Computed properties of SnSi7C8 (Pm)

The starting structure is that of SiC (P6_3mc), with 1/8 of the Si replaced by Sn in one ordered arrangement.

PBEsol: plane-wave DFT (VASP), gave the structure
HSE06@PBE: hybrid DFT (GPAW), at the PBEsol geometry
SevenNet-0: machine-learned potential, relaxed for itself

Computing times, on virtual CPUs of a shared server
Method | k-points | One run
PBEsol (VASP) | 5×9×3 | not given
GLLB-SC (GPAW) | 5×9×3 | 4 min on 2 CPUs
HSE06@PBE (GPAW) | 3×5×2 | 4.9 min on 2 CPUs
SevenNet-0 | n/a | under 1 s on 1 CPU
One run is the wall time to compute the 16-atom cell from scratch, at fixed geometry with those k-points, plus any analysis of its bands, orbitals and charges, which differs between methods.

The HSE06@PBE k-mesh misses a band edge, which was reached by a step of 0.54 eV along the PBEsol bands. The formation energy's elemental references include diamond-cubic C.

Band gap (eV): PBEsol gives 1.42, HSE06@PBE gives 2.46
Formation energy (eV/atom): PBEsol gives −0.085, SevenNet-0 gives −0.086
Volume per atom (Å³): PBEsol gives 10.98, SevenNet-0 gives 11.23
Bulk modulus (GPa): SevenNet-0 gives 200
Harmonic-mean electron mass (m_e): PBEsol gives 0.343
Harmonic-mean hole mass (m_e): PBEsol gives 0.65

In PBEsol the gap is indirect; the valence edge is mainly C p. The tight-binding model GFN1-xTB disagrees on the harmonic-mean hole mass, giving 1.12 m_e.

At 0 K, SevenNet-0 finds no imaginary vibration in a supercell of 64 atoms.

The crystal is monoclinic (Pm). Its primitive cell in extended XYZ format, in Å:
16
Lattice="0 5.4408 0 3.1372 0 0 0 -0.0023 -10.2911" pbc="T T T"
C 1.569 1.815 -2.781
C 0 0.902 -7.717
C 1.569 5.426 -5.157
C 1.569 5.302 -10.219
C 0 4.527 -2.568
C 1.569 3.629 -7.668
C 0 2.73 -5.188
C 0 2.869 -10.124
Si 0 0.901 -5.793
Si 1.569 5.421 -3.252
Si 1.569 5.414 -8.326
Si 0 4.523 -0.604
Si 1.569 3.63 -5.795
Si 0 2.735 -3.306
Si 0 2.742 -8.281
Sn 1.569 1.822 -0.655